Relaxed structures: Ga7AlN2P6

The amount of Zn in Ga7AlN2P6 was varied, by putting it in place of one Ga atom (site 2 of 7) in cells of 48 and 16 atoms. In each cell the atoms and the lattice relaxed.

Zn substituting for Ga (site 2 of 7) in Ga7AlN2P6 (R3m), 4.76% Zn, spin-polarized, relaxed in PBE:
48
Lattice="0.0027 6.4274 0.0004 5.5677 -3.2114 0.0004 -1.8591 -1.0734 -24.5498" pbc="T T T"
Ga 1.848 -1.068 -24.252
Ga 3.712 2.136 -24.251
Ga 0.005 2.145 -24.249
P 1.874 -1.083 -21.906
P -0.02 2.13 -21.902
P 3.712 2.166 -21.906
Ga 1.858 1.071 -20.986
Ga 0.001 4.286 -20.986
Zn 3.71 -2.142 -20.926
N 1.862 1.068 -19.004
N 0.001 4.292 -19.004
N 3.707 -2.144 -18.895
Al 3.699 -0.052 -18.527
Al -0.053 0.015 -18.528
Al 1.908 3.243 -18.527
P 0.003 -0.005 -16.146
P 3.71 0.007 -16.145
P 1.849 3.21 -16.145
Ga 1.859 -1.074 -15.233
Ga -0.005 2.139 -15.234
Ga 3.712 2.148 -15.232
N 1.856 -1.072 -13.256
N -0.002 2.141 -13.256
N 3.712 2.145 -13.255
Ga 3.71 -2.142 -12.727
Ga 1.855 1.071 -12.73
Ga 0 4.284 -12.73
P 3.711 -2.141 -10.342
P 1.856 1.072 -10.344
P 0.001 4.284 -10.344
Ga 0 -0.001 -9.471
Ga 3.712 0.002 -9.471
Ga 1.857 3.214 -9.47
P -0.001 -0.001 -7.101
P 3.711 0.001 -7.101
P 1.857 3.214 -7.1
Ga 1.856 -1.07 -6.217
Ga 0.001 2.142 -6.22
Ga 3.714 2.144 -6.217
P 1.855 -1.071 -3.851
P 0 2.142 -3.855
P 3.713 2.143 -3.851
Ga 3.713 -2.14 -2.965
Ga 1.856 1.073 -2.965
Ga 0.002 4.284 -2.965
P 3.715 -2.139 -0.602
P 1.852 1.075 -0.602
P 0.002 4.28 -0.602

Zn substituting for Ga (site 2 of 7) in Ga7AlN2P6 (R3m), 14.3% Zn, relaxed in PBE:
16
Lattice="1.8421 3.1907 0 -1.8421 3.1907 0 0 -2.1271 24.7384" pbc="T T T"
Ga 0 0 0.28
P 0 0 2.611
Zn 0 2.127 3.671
N 0 2.127 5.679
Al 0 4.254 6.074
P 0 4.254 8.481
Ga 0 0 9.416
N 0 0 11.398
Ga 0 2.127 11.927
P 0 2.127 14.313
Ga 0 4.254 15.198
P 0 4.254 17.565
Ga 0 0 18.464
P 0 0 20.825
Ga 0 2.127 21.733
P 0 2.127 24.087
